Relaxed structures: SrCaSSe

In SrCaSSe, every Ca atom was replaced by Mg, Zn, Cd or Pb. Each began in the structure of SrCaSSe, and the atoms and the lattice relaxed within its symmetry.

SrCaSSe (R3m), relaxed in PBEsol (VASP):
{"group": "R3m", "cell": {"a": 4.187, "c": 20.546}, "sites": [["Ca", "3a", 0, 0, 0.4941], ["S", "3a", 0, 0, 0.7511], ["Se", "3a", 0, 0, 0.2423], ["Sr", "3a", 0, 0, 0]]}

SrCaSSe (R3m), relaxed in SCAN+rVV10 (VASP):
{"group": "R3m", "cell": {"a": 4.217, "c": 20.71}, "sites": [["Ca", "3a", 0, 0, 0.5059], ["S", "3a", 0, 0, 0.249], ["Se", "3a", 0, 0, 0.7575], ["Sr", "3a", 0, 0, 0.0001]]}

SrCaSSe (R3m), relaxed in B1WC (VASP):
{"group": "R3m", "cell": {"a": 4.185, "c": 20.559}, "sites": [["Ca", "3a", 0, 0, 0.5059], ["S", "3a", 0, 0, 0.249], ["Se", "3a", 0, 0, 0.7576], ["Sr", "3a", 0, 0, 0.0001]]}

SrCaSSe (R3m), relaxed in LDA (SIESTA):
{"group": "R3m", "cell": {"a": 4.148, "c": 20.35}, "sites": [["Ca", "3a", 0, 0, 0.4941], ["S", "3a", 0, 0, 0.7513], ["Se", "3a", 0, 0, 0.2421], ["Sr", "3a", 0, 0, 0]]}

SrMgSSe (R3m), relaxed in PBEsol (VASP):
{"group": "R3m", "cell": {"a": 4.038, "c": 19.744}, "sites": [["Mg", "3a", 0, 0, 0.5055], ["S", "3a", 0, 0, 0.2428], ["Se", "3a", 0, 0, 0.7648], ["Sr", "3a", 0, 0, 0.9995]]}

SrMgSSe (R3m), relaxed in SCAN+rVV10 (VASP):
{"group": "R3m", "cell": {"a": 4.048, "c": 19.875}, "sites": [["Mg", "3a", 0, 0, 0.5053], ["S", "3a", 0, 0, 0.2425], ["Se", "3a", 0, 0, 0.765], ["Sr", "3a", 0, 0, 0.9997]]}

SrMgSSe (R3m), relaxed in B1WC (VASP):
{"group": "R3m", "cell": {"a": 4.027, "c": 19.747}, "sites": [["Mg", "3a", 0, 0, 0.4946], ["S", "3a", 0, 0, 0.7573], ["Se", "3a", 0, 0, 0.2352], ["Sr", "3a", 0, 0, 0.0004]]}

SrMgSSe (R3m), relaxed in HSE06 (VASP):
{"group": "R3m", "cell": {"a": 4.058, "c": 19.915}, "sites": [["Mg", "3a", 0, 0, 0.5052], ["S", "3a", 0, 0, 0.2426], ["Se", "3a", 0, 0, 0.7651], ["Sr", "3a", 0, 0, 0.9996]]}

SrZnSSe (R3m), unstable to distortion according to a learned potential, relaxed in r2SCAN (VASP):
{"group": "R3m", "cell": {"a": 4.032, "c": 19.558}, "sites": [["S", "3a", 0, 0, 0.7583], ["Se", "3a", 0, 0, 0.2311], ["Sr", "3a", 0, 0, 0.0015], ["Zn", "3a", 0, 0, 0.4965]]}

SrZnSSe (R3m), unstable to distortion according to a learned potential, relaxed in SCAN+rVV10 (VASP):
{"group": "R3m", "cell": {"a": 4.01, "c": 19.468}, "sites": [["S", "3a", 0, 0, 0.2411], ["Se", "3a", 0, 0, 0.7687], ["Sr", "3a", 0, 0, 0.9985], ["Zn", "3a", 0, 0, 0.5042]]}

SrZnSSe (R3m), unstable to distortion according to a learned potential, relaxed in B1WC (VASP):
{"group": "R3m", "cell": {"a": 3.984, "c": 19.338}, "sites": [["S", "3a", 0, 0, 0.7589], ["Se", "3a", 0, 0, 0.2311], ["Sr", "3a", 0, 0, 0.0015], ["Zn", "3a", 0, 0, 0.496]]}

SrZnSSe (R3m), unstable to distortion according to a learned potential, relaxed in HSE06 (VASP):
{"group": "R3m", "cell": {"a": 4.031, "c": 19.557}, "sites": [["S", "3a", 0, 0, 0.2418], ["Se", "3a", 0, 0, 0.7687], ["Sr", "3a", 0, 0, 0.9984], ["Zn", "3a", 0, 0, 0.5036]]}

SrCdSSe (R3m), relaxed in PBEsol (VASP):
{"group": "R3m", "cell": {"a": 4.15, "c": 19.629}, "sites": [["Cd", "3a", 0, 0, 0.495], ["S", "3a", 0, 0, 0.754], ["Se", "3a", 0, 0, 0.2371], ["Sr", "3a", 0, 0, 0.0014]]}

SrCdSSe (R3m), relaxed in SCAN+rVV10 (VASP):
{"group": "R3m", "cell": {"a": 4.163, "c": 19.855}, "sites": [["Cd", "3a", 0, 0, 0.4951], ["S", "3a", 0, 0, 0.7539], ["Se", "3a", 0, 0, 0.2374], ["Sr", "3a", 0, 0, 0.0011]]}

SrCdSSe (R3m), relaxed in B1WC (VASP):
{"group": "R3m", "cell": {"a": 4.134, "c": 19.675}, "sites": [["Cd", "3a", 0, 0, 0.505], ["S", "3a", 0, 0, 0.2459], ["Se", "3a", 0, 0, 0.7629], ["Sr", "3a", 0, 0, 0.9988]]}

SrCdSSe (R3m), relaxed in HSE06 (VASP):
{"group": "R3m", "cell": {"a": 4.178, "c": 19.95}, "sites": [["Cd", "3a", 0, 0, 0.5046], ["S", "3a", 0, 0, 0.2464], ["Se", "3a", 0, 0, 0.7627], ["Sr", "3a", 0, 0, 0.9988]]}

SrPbSSe (R3m), relaxed in r2SCAN (VASP):
{"group": "R3m", "cell": {"a": 4.332, "c": 21.28}, "sites": [["Pb", "3a", 0, 0, 0.5051], ["S", "3a", 0, 0, 0.2546], ["Se", "3a", 0, 0, 0.7538], ["Sr", "3a", 0, 0, 0.999]]}

SrPbSSe (R3m), relaxed in SCAN+rVV10 (VASP):
{"group": "R3m", "cell": {"a": 4.311, "c": 21.157}, "sites": [["Pb", "3a", 0, 0, 0.495], ["S", "3a", 0, 0, 0.7454], ["Se", "3a", 0, 0, 0.2461], ["Sr", "3a", 0, 0, 0.0011]]}

SrPbSSe (R3m), relaxed in B1WC (VASP):
{"group": "R3m", "cell": {"a": 4.271, "c": 21.058}, "sites": [["Pb", "3a", 0, 0, 0.5052], ["S", "3a", 0, 0, 0.2543], ["Se", "3a", 0, 0, 0.7539], ["Sr", "3a", 0, 0, 0.999]]}

SrPbSSe (R3m), relaxed in LDA (SIESTA):
{"group": "R3m", "cell": {"a": 4.255, "c": 20.906}, "sites": [["Pb", "3a", 0, 0, 0.5056], ["S", "3a", 0, 0, 0.2549], ["Se", "3a", 0, 0, 0.753], ["Sr", "3a", 0, 0, 0.999]]}

SrPbSSe (R3m), held on the lattice of SrCaSSe, relaxed in PBEsol (VASP):
{"group": "R3m", "cell": {"a": 4.187, "c": 20.546}, "sites": [["Pb", "3a", 0, 0, 0.5056], ["S", "3a", 0, 0, 0.2545], ["Se", "3a", 0, 0, 0.7533], ["Sr", "3a", 0, 0, 0.9991]]}

SrPbSSe (R3m), held on the lattice of SrCaSSe, relaxed in r2SCAN (VASP):
{"group": "R3m", "cell": {"a": 4.236, "c": 20.787}, "sites": [["Pb", "3a", 0, 0, 0.5054], ["S", "3a", 0, 0, 0.2545], ["Se", "3a", 0, 0, 0.7534], ["Sr", "3a", 0, 0, 0.9992]]}

SrPbSSe (R3m), held on the lattice of SrCaSSe, relaxed in SCAN+rVV10 (VASP):
{"group": "R3m", "cell": {"a": 4.217, "c": 20.713}, "sites": [["Pb", "3a", 0, 0, 0.5054], ["S", "3a", 0, 0, 0.2546], ["Se", "3a", 0, 0, 0.7535], ["Sr", "3a", 0, 0, 0.9991]]}

SrPbSSe (R3m), held on the lattice of SrCaSSe, relaxed in B1WC (VASP):
{"group": "R3m", "cell": {"a": 4.185, "c": 20.56}, "sites": [["Pb", "3a", 0, 0, 0.5055], ["S", "3a", 0, 0, 0.2543], ["Se", "3a", 0, 0, 0.7535], ["Sr", "3a", 0, 0, 0.9992]]}

SrPbSSe (R3m), held on the lattice of SrCaSSe, relaxed in HSE06 (VASP):
{"group": "R3m", "cell": {"a": 4.233, "c": 20.784}, "sites": [["Pb", "3a", 0, 0, 0.4946], ["S", "3a", 0, 0, 0.7456], ["Se", "3a", 0, 0, 0.2464], ["Sr", "3a", 0, 0, 0.0008]]}
